Relaxed structures: C6H8B2Te4

Hydrostatic pressure was applied to C6H8B2Te4. The atoms and the lattice relaxed at each pressure.

C6H8B2Te4 (P-1), relaxed in rVV10 (our DFT code):
{"group": "P-1", "cell": {"a": 4.481, "b": 6.837, "c": 11.018, "alpha": 104.69, "beta": 92.87, "gamma": 97.29}, "sites": [["B", "2i", 0.1915, 0.2264, 0.7688], ["C", "2i", 0.0888, 0.3678, 0.888], ["C", "2i", 0.0961, 0.4811, 0.1181], ["C", "2i", 0.1815, 0.3536, 0.0098], ["H", "2i", 0.103, 0.5266, 0.6317], ["H", "2i", 0.1787, 0.4658, 0.2095], ["H", "2i", 0.3301, 0.2429, 0.0202], ["H", "2i", 0.4851, 0.8961, 0.6373], ["Te", "2i", 0.1869, 0.2852, 0.5841], ["Te", "2i", 0.3519, 0.9429, 0.7808]]}

C6H8B2Te4 (P-1), at 0.5 GPa, relaxed in HSE06+D3 (VASP):
{"group": "P-1", "cell": {"a": 4.515, "b": 6.898, "c": 10.974, "alpha": 104.84, "beta": 92.97, "gamma": 96.48}, "sites": [["B", "2i", 0.1875, 0.2254, 0.7699], ["C", "2i", 0.0868, 0.3682, 0.8891], ["C", "2i", 0.1036, 0.4873, 0.118], ["C", "2i", 0.1876, 0.3596, 0.0103], ["H", "2i", 0.1052, 0.5184, 0.6335], ["H", "2i", 0.1915, 0.4771, 0.2096], ["H", "2i", 0.3411, 0.2537, 0.0208], ["H", "2i", 0.4649, 0.8924, 0.6412], ["Te", "2i", 0.1894, 0.2828, 0.5874], ["Te", "2i", 0.3361, 0.9462, 0.7834]]}

C6H8B2Te4 (P-1), at 0.5 GPa, relaxed in rVV10 (our DFT code):
{"group": "P-1", "cell": {"a": 4.392, "b": 6.765, "c": 10.935, "alpha": 104.62, "beta": 93.2, "gamma": 97.83}, "sites": [["B", "2i", 0.1925, 0.225, 0.7676], ["C", "2i", 0.0889, 0.3671, 0.8873], ["C", "2i", 0.095, 0.4788, 0.1189], ["C", "2i", 0.1803, 0.3505, 0.0099], ["H", "2i", 0.1024, 0.5284, 0.6301], ["H", "2i", 0.1773, 0.462, 0.2111], ["H", "2i", 0.3283, 0.2374, 0.0205], ["H", "2i", 0.4958, 0.8968, 0.6363], ["Te", "2i", 0.1861, 0.2846, 0.5818], ["Te", "2i", 0.3564, 0.9399, 0.7797]]}

C6H8B2Te4 (P-1), at 0.5 GPa, relaxed in r2SCAN+D3(BJ) (our DFT code):
{"group": "P-1", "cell": {"a": 4.403, "b": 6.752, "c": 10.984, "alpha": 104.2, "beta": 92.41, "gamma": 97.43}, "sites": [["B", "2i", 0.187, 0.2269, 0.7682], ["C", "2i", 0.0861, 0.3685, 0.8879], ["C", "2i", 0.1039, 0.4811, 0.1167], ["C", "2i", 0.1868, 0.3539, 0.0081], ["H", "2i", 0.0844, 0.5263, 0.6332], ["H", "2i", 0.1928, 0.4662, 0.2069], ["H", "2i", 0.3402, 0.2441, 0.0168], ["H", "2i", 0.4775, 0.8976, 0.6356], ["Te", "2i", 0.1771, 0.2887, 0.5858], ["Te", "2i", 0.3536, 0.945, 0.7793]]}

C6H8B2Te4 (P-1), at 1 GPa, relaxed in HSE06+D3 (VASP):
{"group": "P-1", "cell": {"a": 4.375, "b": 6.771, "c": 10.955, "alpha": 104.79, "beta": 93.09, "gamma": 96.71}, "sites": [["B", "2i", 0.1862, 0.2232, 0.7677], ["C", "2i", 0.0848, 0.3667, 0.8879], ["C", "2i", 0.1035, 0.4814, 0.1173], ["C", "2i", 0.1854, 0.3522, 0.0085], ["H", "2i", 0.0927, 0.5221, 0.6326], ["H", "2i", 0.1919, 0.4667, 0.2084], ["H", "2i", 0.3382, 0.2407, 0.0176], ["H", "2i", 0.4823, 0.892, 0.6371], ["Te", "2i", 0.1806, 0.2826, 0.5854], ["Te", "2i", 0.3475, 0.9405, 0.7791]]}

C6H8B2Te4 (P-1), at 1 GPa, relaxed in rVV10 (our DFT code):
{"group": "P-1", "cell": {"a": 4.289, "b": 6.669, "c": 10.939, "alpha": 104.12, "beta": 92.64, "gamma": 97.75}, "sites": [["B", "2i", 0.1878, 0.2219, 0.7664], ["C", "2i", 0.085, 0.365, 0.8866], ["C", "2i", 0.1002, 0.4763, 0.1177], ["C", "2i", 0.1814, 0.3458, 0.008], ["H", "2i", 0.091, 0.5316, 0.6307], ["H", "2i", 0.187, 0.4576, 0.2089], ["H", "2i", 0.3313, 0.2293, 0.0169], ["H", "2i", 0.4963, 0.1051, 0.3669], ["Te", "2i", 0.1775, 0.2849, 0.5814], ["Te", "2i", 0.3639, 0.9348, 0.7772]]}

C6H8B2Te4 (P-1), at 1 GPa, relaxed in r2SCAN+D3(BJ) (our DFT code):
{"group": "P-1", "cell": {"a": 4.284, "b": 6.673, "c": 10.963, "alpha": 104.09, "beta": 92.48, "gamma": 97.55}, "sites": [["B", "2i", 0.1855, 0.2244, 0.767], ["C", "2i", 0.0841, 0.3669, 0.8872], ["C", "2i", 0.1025, 0.4761, 0.1163], ["C", "2i", 0.1831, 0.3473, 0.0071], ["H", "2i", 0.0791, 0.5285, 0.6329], ["H", "2i", 0.1907, 0.4573, 0.2063], ["H", "2i", 0.3343, 0.2321, 0.0151], ["H", "2i", 0.489, 0.8968, 0.6331], ["Te", "2i", 0.1726, 0.2879, 0.5847], ["Te", "2i", 0.3612, 0.9403, 0.7768]]}

C6H8B2Te4 (P-1), at 2 GPa, relaxed in HSE06+D3 (VASP):
{"group": "P-1", "cell": {"a": 4.193, "b": 6.57, "c": 10.915, "alpha": 104.04, "beta": 92.35, "gamma": 97.23}, "sites": [["B", "2i", 0.1804, 0.2194, 0.7649], ["C", "2i", 0.0798, 0.3641, 0.8865], ["C", "2i", 0.1058, 0.4739, 0.1158], ["C", "2i", 0.1825, 0.3419, 0.0056], ["H", "2i", 0.0694, 0.5288, 0.6316], ["H", "2i", 0.1971, 0.4537, 0.2057], ["H", "2i", 0.3341, 0.2224, 0.0124], ["H", "2i", 0.4968, 0.8909, 0.6295], ["Te", "2i", 0.1661, 0.2847, 0.5831], ["Te", "2i", 0.3639, 0.933, 0.7733]]}

C6H8B2Te4 (P-1), at 2 GPa, relaxed in rVV10 (our DFT code):
{"group": "P-1", "cell": {"a": 4.15, "b": 6.559, "c": 10.898, "alpha": 103.8, "beta": 92.59, "gamma": 98.06}, "sites": [["B", "2i", 0.1843, 0.2187, 0.765], ["C", "2i", 0.0812, 0.3629, 0.8857], ["C", "2i", 0.1011, 0.4714, 0.1173], ["C", "2i", 0.1779, 0.3386, 0.0067], ["H", "2i", 0.0866, 0.536, 0.6307], ["H", "2i", 0.1892, 0.4494, 0.2082], ["H", "2i", 0.3254, 0.2163, 0.0146], ["H", "2i", 0.4797, 0.1026, 0.3692], ["Te", "2i", 0.1724, 0.285, 0.5801], ["Te", "2i", 0.3729, 0.9296, 0.7745]]}

C6H8B2Te4 (P-1), at 2 GPa, relaxed in r2SCAN+D3(BJ) (our DFT code):
{"group": "P-1", "cell": {"a": 4.146, "b": 6.518, "c": 10.906, "alpha": 103.65, "beta": 92.11, "gamma": 97.84}, "sites": [["B", "2i", 0.1807, 0.2193, 0.7649], ["C", "2i", 0.0797, 0.3637, 0.8862], ["C", "2i", 0.1066, 0.4725, 0.1158], ["C", "2i", 0.1826, 0.3403, 0.0055], ["H", "2i", 0.067, 0.5325, 0.6324], ["H", "2i", 0.1989, 0.4515, 0.2054], ["H", "2i", 0.3344, 0.22, 0.0121], ["H", "2i", 0.4979, 0.1063, 0.3713], ["Te", "2i", 0.1642, 0.2872, 0.5827], ["Te", "2i", 0.372, 0.9324, 0.7733]]}
